Computed properties of Sc3Hf2N3O4 (Immm)

This crystal was built from Sc3Ti2N3O4 (Immm; itself made from La3Ti2N3O4 by substitution) by replacing Ti by Hf.

How was it computed?
VASP relaxed the cell in PBEsol, with PBE PAW potentials (N, O, Sc_sv, Hf_pv), a 520 eV cutoff, Gaussian smearing of 0.1 eV. A copy was also relaxed with the machine-learned potential SevenNet-l3i5.

Computing times, on virtual CPUs of a shared server
Method | k-points | One run
PBEsol (VASP) | 9×9×9 | 3.4 min on 8 CPUs
SevenNet-l3i5 | n/a | 1.3 s on 1 CPU
One run is the wall time to compute the 12-atom cell from scratch, at fixed geometry with those k-points, plus any analysis of its bands, orbitals and charges, which differs between methods.

A machine-learned potential finds that this structure, once disturbed, distorts and gains at least 383 meV per atom.

Where are the atoms?
{"space_group": "Immm (No. 71)", "abc_angstrom": [3.788, 4.191, 19.302], "angles": [90, 90, 90], "sites": [["N", "2a", 0, 0, 0], ["N", "4j", 0, 0.5, 0.1061], ["O", "4j", 0.5, 0, 0.135], ["O", "4i", 0, 0, 0.2201], ["Sc", "2c", 0, 0, 0.5], ["Sc", "4i", 0, 0, 0.3167], ["Hf", "4i", 0, 0, 0.1066]]}

Hf has 3 N at 2.06 to 2.10 and 3 O at 1.97 to 2.19 Å.

What is known of its stability?
At 0 K, SevenNet-l3i5 finds it unstable, with imaginary vibration at the zone centre (down to 315i cm⁻¹).

What does the calculation predict?
Band gap (eV): PBEsol gives 0.27
Formation energy (eV/atom): PBEsol gives −2.294, SevenNet-l3i5 gives −2.196
Volume per atom (Å³): PBEsol gives 12.77, SevenNet-l3i5 gives 13.17

The PBEsol gap is so narrow that the bands may be crossed or inverted.